Relaxed structures: Hf3ZrS5Se3

In Hf3ZrS5Se3, a fraction x of the S atoms was replaced by Te. Every composition used one cell of 12 atoms with 5 of these sites, and the atoms and the lattice relaxed.

Hf3ZrTeS4Se3 (Cm), relaxed in PBE+D3(BJ):
{"group": "Cm", "cell": {"a": 25.167, "b": 3.663, "c": 6.377, "beta": 103.91}, "sites": [["Hf", "2a", 0.0014, 0.5, 0.5159], ["Hf", "2a", 0.003, 0, 0.0159], ["Hf", "2a", 0.2457, 0.5, 0.7278], ["S", "2a", 0.0606, 0.5, 0.9018], ["S", "2a", 0.1884, 0, 0.8448], ["S", "2a", 0.3043, 0, 0.6226], ["S", "2a", 0.4448, 0, 0.1277], ["Se", "2a", 0.0679, 0, 0.4142], ["Se", "2a", 0.179, 0.5, 0.3361], ["Se", "2a", 0.435, 0.5, 0.6211], ["Te", "2a", 0.325, 0.5, 0.1377], ["Zr", "2a", 0.2448, 0, 0.2345]]}

Hf3ZrTe3S2Se3 (Cm), relaxed in PBE+D3(BJ):
{"group": "Cm", "cell": {"a": 25.842, "b": 3.739, "c": 6.485, "beta": 101.91}, "sites": [["Hf", "2a", 0.0047, 0, 0.0051], ["Hf", "2a", 0.0059, 0.5, 0.5188], ["Hf", "2a", 0.25, 0.5, 0.7457], ["S", "2a", 0.0589, 0.5, 0.8934], ["S", "2a", 0.3044, 0.5, 0.1168], ["Se", "2a", 0.0664, 0, 0.3912], ["Se", "2a", 0.1876, 0.5, 0.3612], ["Se", "2a", 0.4421, 0.5, 0.6226], ["Te", "2a", 0.1749, 0, 0.8449], ["Te", "2a", 0.3244, 0, 0.6393], ["Te", "2a", 0.4301, 0, 0.1212], ["Zr", "2a", 0.2504, 0, 0.2399]]}

Hf3ZrTe4SSe3 (Cm), relaxed in r2SCAN+D3(BJ):
{"group": "Cm", "cell": {"a": 27.013, "b": 3.846, "c": 6.648, "beta": 102.86}, "sites": [["Hf", "2a", 0.0004, 0.5, 0.5246], ["Hf", "2a", 0.252, 0.5, 0.7299], ["Hf", "2a", 0.4988, 0.5, 0.0246], ["S", "2a", 0.3015, 0.5, 0.1011], ["Se", "2a", 0.0569, 0, 0.4072], ["Se", "2a", 0.194, 0.5, 0.3457], ["Se", "2a", 0.4435, 0.5, 0.6402], ["Te", "2a", 0.0683, 0.5, 0.924], ["Te", "2a", 0.1817, 0, 0.824], ["Te", "2a", 0.3213, 0, 0.6249], ["Te", "2a", 0.4297, 0, 0.13], ["Zr", "2a", 0.2518, 0, 0.2238]]}

Hf3ZrTe4SSe3 (Cm), relaxed in PBE+D3(BJ):
{"group": "Cm", "cell": {"a": 26.444, "b": 3.766, "c": 6.548, "beta": 103.25}, "sites": [["Hf", "2a", 0.0007, 0.5, 0.5225], ["Hf", "2a", 0.2519, 0.5, 0.7313], ["Hf", "2a", 0.499, 0.5, 0.0233], ["S", "2a", 0.3041, 0.5, 0.1065], ["Se", "2a", 0.0606, 0, 0.4098], ["Se", "2a", 0.1905, 0.5, 0.3428], ["Se", "2a", 0.4406, 0.5, 0.6348], ["Te", "2a", 0.0716, 0.5, 0.9267], ["Te", "2a", 0.1785, 0, 0.8223], ["Te", "2a", 0.3243, 0, 0.6294], ["Te", "2a", 0.4264, 0, 0.1251], ["Zr", "2a", 0.2517, 0, 0.2255]]}

Hf3ZrTe5Se3 (Cm), relaxed in PBE+D3(BJ):
{"group": "Cm", "cell": {"a": 26.735, "b": 3.811, "c": 6.618, "beta": 103.69}, "sites": [["Hf", "2a", 0.0003, 0, 0.9919], ["Hf", "2a", 0.0008, 0.5, 0.492], ["Hf", "2a", 0.2482, 0.5, 0.7629], ["Se", "2a", 0.0596, 0, 0.7164], ["Se", "2a", 0.1872, 0.5, 0.0276], ["Se", "2a", 0.4415, 0.5, 0.2678], ["Te", "2a", 0.0713, 0.5, 0.2245], ["Te", "2a", 0.1781, 0, 0.5274], ["Te", "2a", 0.3176, 0.5, 0.4902], ["Te", "2a", 0.3198, 0, 0.9931], ["Te", "2a", 0.4298, 0, 0.7572], ["Zr", "2a", 0.2459, 0, 0.2489]]}
